Relaxed structures: SrBiO2Br

Films of SrBiO2Br with (100) faces were cut to different thicknesses. Each has the bulk's composition, and bare surfaces. The in-plane lattice was held at the bulk's, and all atoms relaxed.

SrBiO2Br (Cmcm), relaxed in PBE (Quantum ESPRESSO):
{"group": "Cmcm", "cell": {"a": 5.847, "b": 13.173, "c": 5.73}, "sites": [["Bi", "4c", 0, 0.4223, 0.75], ["Br", "4c", 0, 0.2438, 0.25], ["O", "8e", 0.2339, 0.5, 0], ["Sr", "4c", 0, 0.1008, 0.75]]}

The (100) surface of SrBiO2Br (Cmcm), 5.9 Å film, relaxed in PBE (Quantum ESPRESSO):
20
Lattice="13.1736 0 0 0 5.7303 0 0 0 18.6634" pbc="T T F"
O 0 0 4.824
O 0 2.865 4.824
Bi 12.187 1.433 5.971
Bi 0.987 4.298 5.971
O 0 0 7.579
O 0 2.865 7.579
Br 4.555 1.433 8.38
Br 8.619 4.298 8.38
Sr 1.363 1.433 8.85
Sr 11.811 4.298 8.85
Sr 7.949 1.433 9.813
Sr 5.224 4.298 9.813
Br 11.142 1.433 10.284
Br 2.032 4.298 10.284
O 6.587 0 11.085
O 6.587 2.865 11.085
Bi 5.6 1.433 12.693
Bi 7.574 4.298 12.693
O 6.587 0 13.839
O 6.587 2.865 13.839

The (100) surface of SrBiO2Br (Cmcm), 8.8 Å film, relaxed in PBE (Quantum ESPRESSO):
30
Lattice="13.1736 0 0 0 5.7303 0 0 0 21.5913" pbc="T T F"
O 0 0 6.466
O 0 2.865 6.466
Br 4.966 1.433 6.795
Br 8.208 4.298 6.795
Bi 12.223 1.433 7.654
Bi 0.951 4.298 7.654
Sr 7.947 1.433 7.961
Sr 5.226 4.298 7.961
O 0 0 9.205
O 0 2.865 9.205
O 6.587 0 9.442
O 6.587 2.865 9.442
Sr 1.121 1.433 10.796
Bi 5.552 1.433 10.796
Br 9.711 1.433 10.796
Br 3.462 4.298 10.796
Bi 7.622 4.298 10.796
Sr 12.052 4.298 10.796
O 6.587 0 12.149
O 6.587 2.865 12.149
O 0 0 12.386
O 0 2.865 12.386
Sr 7.947 1.433 13.63
Sr 5.226 4.298 13.63
Bi 12.223 1.433 13.937
Bi 0.951 4.298 13.937
Br 4.966 1.433 14.796
Br 8.208 4.298 14.796
O 0 0 15.126
O 0 2.865 15.126

The (100) surface of SrBiO2Br (Cmcm), 11.7 Å film, relaxed in PBE (Quantum ESPRESSO):
40
Lattice="13.1736 0 0 0 5.7303 0 0 0 24.5192" pbc="T T F"
O 0 0 5.96
O 0 2.865 5.96
Bi 12.205 1.433 7.125
Bi 0.969 4.298 7.125
Br 4.883 1.433 7.169
Br 8.291 4.298 7.169
Sr 7.856 1.433 8.33
Sr 5.318 4.298 8.33
O 0 0 8.712
O 0 2.865 8.712
O 6.587 0 9.866
O 6.587 2.865 9.866
Sr 1.194 1.433 10.171
Sr 11.98 4.298 10.171
Br 10.029 1.433 10.509
Br 3.145 4.298 10.509
Bi 5.564 1.433 11.257
Bi 7.61 4.298 11.257
O 0 0 11.923
O 0 2.865 11.923
O 6.587 0 12.596
O 6.587 2.865 12.596
Bi 12.151 1.433 13.262
Bi 1.023 4.298 13.262
Br 3.442 1.433 14.01
Br 9.732 4.298 14.01
Sr 7.781 1.433 14.348
Sr 5.393 4.298 14.348
O 0 0 14.653
O 0 2.865 14.653
O 6.587 0 15.807
O 6.587 2.865 15.807
Sr 1.269 1.433 16.189
Sr 11.904 4.298 16.189
Bi 5.618 1.433 17.394
Br 11.47 1.433 17.35
Br 1.704 4.298 17.35
Bi 7.556 4.298 17.394
O 6.587 0 18.559
O 6.587 2.865 18.559
